Computed properties of Co4SiV (Pmc21)

This crystal was built from Co4SiGe (Pmc21; itself made from Co2Si by substitution) by replacing Ge by V.

PBEsol: plane-wave DFT (VASP), gave the structure
PET-OMat-S: machine-learned potential, relaxed for itself

Computing times, on virtual CPUs of a shared server
Method | k-points | One run
PBEsol (VASP) | 8×4×6 | 3.3 min on 8 CPUs
PET-OMat-S | n/a | under 1 s on 1 CPU
One run is the wall time to compute the 12-atom cell from scratch, at fixed geometry with those k-points, plus any analysis of its bands, orbitals and charges, which differs between methods.

The density of states is a broadened average over interpolated bands, and can be 20% or more from the value at the Fermi level itself. The spins were started parallel, and another order may lie lower.

data_Co4SiV
_symmetry_space_group_name_H-M 'Pmc21'
_symmetry_Int_Tables_number 26
_cell_length_a 3.66
_cell_length_b 7.137
_cell_length_c 4.827
_cell_angle_alpha 90
_cell_angle_beta 90
_cell_angle_gamma 90
loop_
_atom_site_label
_atom_site_fract_x
_atom_site_fract_y
_atom_site_fract_z
Si1 0 0.6584 0.1656
Co1 0 0.3258 0.1482
Co2 0.5 0.1849 0.8376
Co3 0.5 0.4692 0.4512
Co4 0 0.0086 0.5725
V1 0.5 0.1507 0.3248

At 0 K, PET-OMat-S finds no imaginary vibration in a supercell of 48 atoms.

Property | PBEsol | PET-OMat-S
Formation energy (eV/atom) | −0.372 | −0.306
Spin moment per atom (μB) | 0.18 | n/a
Volume per atom (Å³) | 10.51 | 10.90
Bulk modulus (GPa) | n/a | 217
Density of states within 0.4 eV of E_F (states/eV per atom) | 0.90 | n/a

It has no band gap in PBEsol, and the states at the Fermi level are mainly Co d.